Relaxed structures: LiBiF4

In LiBiF4, one F atom in 16 was replaced by O, S or Cl. All runs used one cell of 24 atoms, in which the atoms and the lattice relaxed.

LiBiF4 (I41/a), relaxed in r2SCAN+D4:
{"group": "I4_1/a", "origin": 2, "cell": {"a": 5.247, "c": 11.222}, "sites": [["Bi", "4b", 0, 0.25, 0.625], ["F", "16f", 0.1576, 0.4766, 0.7949], ["Li", "4a", 0, 0.25, 0.125]]}

O substituting for F in LiBiF4 (I41/a), 1 in 16, spin-polarized, relaxed in HSE06:
24
Lattice="-2.6155 2.6819 -5.6395 2.6486 -2.6234 -5.6276 -5.2381 -5.2795 0.0436" pbc="T T T"
Bi -2.665 -2.668 -11.232
Li 0.016 0.035 -11.201
F -1.469 -1.773 -9.374
F -3.738 -3.363 -9.341
Li -5.219 -2.622 -8.412
Bi -2.611 0.025 -8.448
Bi -2.522 -5.254 -8.26
F -0.775 -4.009 -7.557
F -4.394 -1.143 -7.554
F -6.079 -4.068 -7.496
F 0.935 -1.185 -7.533
F -1.732 -1.153 -6.555
F -3.452 -3.991 -6.547
Li -2.583 -2.57 -5.655
Bi -5.227 -5.231 -5.543
F -1.123 -3.487 -4.776
F -4.054 -1.681 -4.819
F -6.438 -3.532 -4.721
F 1.197 -1.796 -4.663
F -4.029 -4.406 -3.687
F -1.163 -0.835 -3.727
Li -2.606 0.047 -2.844
O -4.39 -3.706 -0.842
F -0.922 -1.546 -0.802

O substituting for F in LiBiF4 (I41/a), 1 in 16, spin-polarized, relaxed in PBEsol:
24
Lattice="-2.6104 2.6598 -5.5802 2.6515 -2.6269 -5.5839 -5.252 -5.2767 0.0349" pbc="T T T"
Li -5.202 -5.234 -11.101
F -3.736 -3.392 -9.256
F -1.453 -1.786 -9.285
Bi -2.599 0.003 -8.365
Li -5.219 -2.642 -8.327
Bi -2.533 -5.291 -8.209
F -0.769 -4.022 -7.472
F -4.386 -1.164 -7.464
F 0.917 -1.194 -7.462
F -6.098 -4.071 -7.426
F -3.482 -4.001 -6.497
F -1.732 -1.181 -6.496
Li -2.606 -2.589 -5.6
Bi -5.23 -5.245 -5.511
F -1.141 -3.502 -4.738
F -4.075 -1.719 -4.743
F -6.45 -3.538 -4.641
F 1.206 -1.791 -4.634
F -4.017 -4.404 -3.674
F -1.173 -0.855 -3.693
Li -2.608 0.037 -2.824
O -4.384 -3.712 -0.851
F -0.904 -1.531 -0.831
Bi -2.72 -2.72 0.005

O substituting for F in LiBiF4 (I41/a), 1 in 16, spin-polarized, relaxed in r2SCAN:
24
Lattice="-2.6028 2.659 -5.6162 2.6417 -2.612 -5.6123 -5.2255 -5.2522 0.0408" pbc="T T T"
Li 0.035 0.042 -11.187
F -3.73 -3.349 -9.308
F -1.445 -1.777 -9.34
Li -5.199 -2.62 -8.375
Bi -2.594 0.014 -8.413
Bi -2.518 -5.245 -8.249
F -6.063 -4.039 -7.466
F -0.753 -3.991 -7.517
F -4.381 -1.154 -7.51
F 0.914 -1.189 -7.508
F -3.45 -3.962 -6.534
F -1.73 -1.17 -6.534
Bi -0.061 -5.323 -5.595
Li -2.584 -2.567 -5.627
Bi -5.205 -5.213 -5.533
F -1.134 -3.471 -4.767
F -4.043 -1.702 -4.782
F -6.425 -3.508 -4.679
F 1.204 -1.792 -4.652
F -3.994 -4.388 -3.686
F -1.171 -0.834 -3.716
Li -2.598 0.043 -2.842
O -4.381 -3.697 -0.845
F -0.898 -1.524 -0.815

O substituting for F in LiBiF4 (I41/a), 1 in 16, spin-polarized, relaxed in r2SCAN+D4:
24
Lattice="-2.5942 2.6505 -5.6063 2.6332 -2.6031 -5.6023 -5.2078 -5.234 0.0412" pbc="T T T"
Li 0.037 0.041 -11.171
F -3.722 -3.337 -9.29
F -1.439 -1.775 -9.325
Li -5.182 -2.61 -8.357
Bi -2.585 0.014 -8.397
Bi -2.511 -5.225 -8.241
F -0.747 -3.975 -7.502
F -4.367 -1.154 -7.492
F 0.907 -1.187 -7.496
F -6.041 -4.02 -7.449
F -3.439 -3.94 -6.526
F -1.724 -1.171 -6.523
Bi -0.062 -5.305 -5.587
Li -2.577 -2.558 -5.614
Bi -5.183 -5.196 -5.525
F -1.135 -3.457 -4.756
F -4.028 -1.698 -4.769
F -6.405 -3.493 -4.667
F 1.206 -1.788 -4.643
F -3.97 -4.369 -3.683
F -1.169 -0.83 -3.71
Li -2.59 0.042 -2.84
O -4.371 -3.686 -0.842
F -0.891 -1.515 -0.813

S substituting for F in LiBiF4 (I41/a), 1 in 16, spin-polarized, relaxed in HSE06:
24
Lattice="-2.7059 2.7225 -5.7251 2.7065 -2.6351 -5.684 -5.4325 -5.3779 0.0419" pbc="T T T"
Bi -2.694 -2.58 -11.383
Li -0.304 -0.497 -10.814
F -1.297 -1.626 -9.585
F -3.816 -3.243 -9.454
Li 0.006 -2.592 -8.546
F -0.922 -4.087 -7.738
F -4.572 -1.07 -7.674
F 0.753 -1.032 -7.699
F -6.22 -4.095 -7.612
F -3.536 -4.158 -6.596
F -1.791 -1.117 -6.541
Bi -5.431 -5.322 -5.801
Li -2.697 -2.624 -5.7
F -4.259 -1.733 -4.924
F -6.673 -3.71 -4.684
F -1.215 -3.411 -4.738
F 1.139 -1.771 -4.721
F -4.127 -4.342 -3.772
F -1.189 -0.861 -3.639
Li -2.661 -5.271 -2.917
Bi -5.389 -2.64 -2.893
Bi -0.077 -2.579 -2.86
F -0.821 -1.525 -0.95
S -4.684 -4.235 -0.848

S substituting for F in LiBiF4 (I41/a), 1 in 16, spin-polarized, relaxed in PBEsol:
24
Lattice="-2.6941 2.707 -5.6615 2.6977 -2.6489 -5.6359 -5.387 -5.351 0.0294" pbc="T T T"
Li -0.295 -0.513 -10.715
F -1.285 -1.607 -9.457
F -3.821 -3.278 -9.346
F -6.214 -4.073 -7.57
F -0.872 -4.078 -7.618
F -4.547 -1.096 -7.6
F 0.775 -1.038 -7.633
F -3.503 -4.156 -6.529
F -1.819 -1.12 -6.526
Bi -5.364 -5.326 -5.671
Bi -0.01 -5.288 -5.639
Li -2.684 -2.62 -5.633
F -4.206 -1.726 -4.831
F -1.189 -3.431 -4.73
F 1.194 -1.75 -4.704
F -6.621 -3.684 -4.627
F -4.117 -4.369 -3.804
F -1.148 -0.852 -3.684
Li -2.674 -5.281 -2.895
Bi -5.38 -2.603 -2.87
Bi -0.021 -2.614 -2.797
Li -2.645 0.039 -2.834
F -0.833 -1.499 -0.959
S -4.629 -4.256 -0.884

S substituting for F in LiBiF4 (I41/a), 1 in 16, spin-polarized, relaxed in r2SCAN:
24
Lattice="-2.6893 2.7039 -5.6889 2.7046 -2.6358 -5.6639 -5.3891 -5.3347 0.0399" pbc="T T T"
Li -0.282 -0.503 -10.759
F -1.262 -1.615 -9.517
F -3.788 -3.23 -9.375
F -0.86 -4.053 -7.675
F 0.768 -1.033 -7.668
F -6.19 -4.062 -7.612
F -4.55 -1.081 -7.628
F -3.495 -4.132 -6.564
F -1.812 -1.122 -6.533
Bi -5.363 -5.306 -5.708
Bi 0.004 -5.253 -5.655
Li -2.691 -2.61 -5.659
F -4.221 -1.723 -4.87
F -1.208 -3.404 -4.742
F 1.17 -1.765 -4.735
F -6.628 -3.677 -4.631
F -4.098 -4.345 -3.813
F -1.138 -0.841 -3.661
Li -2.662 -5.256 -2.902
Bi -5.372 -2.593 -2.885
Li -2.645 0.047 -2.854
Bi -0.033 -2.602 -2.81
S -4.639 -4.236 -0.862
F -0.804 -1.51 -0.949

S substituting for F in LiBiF4 (I41/a), 1 in 16, spin-polarized, relaxed in r2SCAN+D4:
24
Lattice="-2.6801 2.6938 -5.679 2.6959 -2.6265 -5.6546 -5.3672 -5.3113 0.0399" pbc="T T T"
Li -0.279 -0.502 -10.738
F -1.253 -1.61 -9.497
F -3.775 -3.215 -9.353
F -0.848 -4.03 -7.657
F 0.768 -1.033 -7.656
F -6.167 -4.039 -7.601
F -4.541 -1.08 -7.612
F -3.478 -4.11 -6.553
F -1.81 -1.122 -6.527
Bi -5.337 -5.285 -5.694
Bi 0.001 -5.228 -5.646
Li -2.684 -2.597 -5.65
F -4.2 -1.714 -4.859
F -1.21 -3.388 -4.735
F 1.174 -1.759 -4.728
F -6.601 -3.656 -4.622
F -4.076 -4.33 -3.817
F -1.132 -0.834 -3.659
Li -2.655 -5.238 -2.898
Bi -5.35 -2.578 -2.882
Bi -0.03 -2.597 -2.801
Li -2.631 0.046 -2.849
S -4.622 -4.223 -0.863
F -0.8 -1.499 -0.948

Cl substituting for F in LiBiF4 (I41/a), 1 in 16, relaxed in HSE06:
24
Lattice="-2.6848 2.7051 -5.7145 2.6836 -2.6191 -5.6731 -5.4201 -5.376 0.0402" pbc="T T T"
Li -0.279 -0.402 -10.826
F -1.301 -1.628 -9.601
F -3.793 -3.319 -9.383
Li -0.001 -2.593 -8.52
F -6.231 -4.18 -7.68
F 0.783 -1.054 -7.676
F -0.91 -4.082 -7.647
F -4.52 -1.073 -7.639
F -3.61 -4.099 -6.626
F -1.795 -1.133 -6.554
Bi -5.365 -5.341 -5.788
Bi -0.001 -5.239 -5.653
Li -2.7 -2.633 -5.709
F -1.223 -3.457 -4.761
F -4.228 -1.753 -4.829
F 1.066 -1.784 -4.761
F -6.628 -3.63 -4.654
F -4.131 -4.377 -3.835
F -1.191 -0.855 -3.629
Bi -5.384 -2.628 -2.952
Li -2.72 -5.264 -2.816
Bi -0.065 -2.57 -2.824
F -0.844 -1.497 -0.918
Cl -4.618 -4.213 -0.845

Cl substituting for F in LiBiF4 (I41/a), 1 in 16, relaxed in PBEsol:
24
Lattice="-2.6901 2.6999 -5.6657 2.6738 -2.6249 -5.6227 -5.3994 -5.3604 0.0276" pbc="T T T"
Li -0.291 -0.403 -10.733
F -1.316 -1.615 -9.494
F -3.822 -3.325 -9.302
F -6.223 -4.173 -7.626
F -0.905 -4.083 -7.567
F -4.516 -1.089 -7.571
F 0.793 -1.058 -7.632
F -3.589 -4.096 -6.577
F -1.824 -1.135 -6.529
Bi -5.363 -5.333 -5.69
Bi -0.005 -5.241 -5.616
Li -2.704 -2.628 -5.648
F -4.204 -1.729 -4.78
F -1.215 -3.454 -4.724
F 1.096 -1.777 -4.714
F -6.615 -3.625 -4.646
F -4.131 -4.382 -3.842
F -1.175 -0.836 -3.666
Bi -5.402 -2.605 -2.905
Li -2.736 -5.264 -2.792
Bi -0.037 -2.595 -2.791
Li -2.663 0.019 -2.825
Cl -4.589 -4.23 -0.87
F -0.862 -1.467 -0.923

Cl substituting for F in LiBiF4 (I41/a), 1 in 16, relaxed in r2SCAN:
24
Lattice="-2.6789 2.6952 -5.6948 2.6743 -2.6083 -5.6513 -5.3943 -5.3445 0.0391" pbc="T T T"
Li -0.277 -0.395 -10.782
F -1.288 -1.616 -9.555
F -3.793 -3.29 -9.334
F -6.2 -4.153 -7.671
F 0.783 -1.048 -7.667
F -0.887 -4.047 -7.611
F -4.513 -1.075 -7.603
F -3.581 -4.063 -6.609
F -1.815 -1.128 -6.541
Bi -5.343 -5.313 -5.726
Li -2.701 -2.613 -5.676
Bi 0.001 -5.205 -5.639
F 1.072 -1.791 -4.753
F -4.205 -1.734 -4.808
F -1.232 -3.431 -4.74
F -6.606 -3.61 -4.641
F -4.106 -4.373 -3.848
F -1.167 -0.826 -3.652
Bi -5.384 -2.595 -2.923
Li -2.722 -5.243 -2.797
Bi -0.047 -2.578 -2.803
Li -2.658 0.027 -2.843
F -0.84 -1.471 -0.919
Cl -4.598 -4.215 -0.848

Cl substituting for F in LiBiF4 (I41/a), 1 in 16, relaxed in r2SCAN+D4:
24
Lattice="-2.6706 2.6865 -5.6844 2.6664 -2.598 -5.6403 -5.3762 -5.3237 0.0401" pbc="T T T"
Li -0.275 -0.392 -10.758
F -1.279 -1.609 -9.533
F -3.785 -3.274 -9.315
F -6.177 -4.134 -7.661
F 0.782 -1.046 -7.655
F -0.879 -4.025 -7.593
F -4.502 -1.075 -7.586
F -3.565 -4.04 -6.597
F -1.813 -1.127 -6.532
Bi -5.325 -5.292 -5.71
Li -2.694 -2.599 -5.663
Bi 0 -5.184 -5.628
F -4.186 -1.726 -4.797
F -1.237 -3.416 -4.73
F 1.07 -1.787 -4.746
F -6.585 -3.592 -4.632
F -4.088 -4.361 -3.842
F -1.163 -0.817 -3.651
Bi -5.367 -2.581 -2.914
Li -2.713 -5.225 -2.792
Bi -0.046 -2.571 -2.796
Li -2.648 0.028 -2.838
F -0.835 -1.46 -0.918
Cl -4.585 -4.203 -0.845
